Crystal record: LiBSnO4 (I-4)

This crystal was built from LiBGeO4 (I-4) by replacing Ge by Sn.

We optimised the atoms and lattice with plane-wave PBEsol in VASP, keeping the symmetry. We then ran the hybrid HSE06@PBE (GPAW) on the result. For comparison we relaxed it with the machine-learned potential PET-OMat-S.

Computing times, on virtual CPUs of a shared Intel Xeon server
Method | k-points | One run
PBEsol (VASP) | 8×8×8 | not given
r2SCAN (VASP) | 8×8×8 | not given
HSE06@PBE (GPAW) | 4×4×4 | 3.3 min on 2 CPUs
PET-OMat-S | n/a | under 1 s on 1 CPU
One run is the wall time to compute the 7-atom cell from scratch, at fixed geometry with those k-points, plus any analysis of its bands, orbitals and charges, which differs between methods.

For the thermal conductivity, force constants were fitted to randomly displaced supercells, with k-meshes of their own, for the phonons' Boltzmann equation with three-phonon, four-phonon and isotope scattering. The crystal is perfect, ordered and at its 0 K volume, and conduction by electrons is left out. With PBEsol, half of 51 measured crystals came within a fifth and nine in ten within a factor of 1.7, not counting the softest and most anharmonic, for which no value is given. A learned potential lacks long-range dipole forces, and is typically 10 to 25% from DFT.

The crystal is tetragonal (I-4). Its primitive cell in fractional coordinates:
a, b, c = 4.832, 4.832, 4.832 Å; α, β, γ = 121.44°, 121.44°, 87.52°
Li 0.5 0.5 0
B 0.25 0.75 0.5
O 0.3235 0.4507 0.5025
O 0.9481 0.821 0.4975
O 0.179 0.6765 0.1272
O 0.5493 0.0519 0.8728
Sn 0 0 0

Property | PBEsol | HSE06@PBE | PET-OMat-S
Band gap (eV) | 2.79 | 4.57 | n/a
Formation energy (eV/atom) | −2.066 | n/a | n/a
Volume per atom (Å³) | 11.13 | n/a | 11.52
Mean lattice thermal conductivity at 300 K (W/(m K)) | 8.4 | n/a | 7.8

In PBEsol the gap is indirect; the valence edge is mainly O p; the conduction edge is mainly O p, Sn s and O s.

At 0 K, PBEsol finds no imaginary vibration at the zone centre.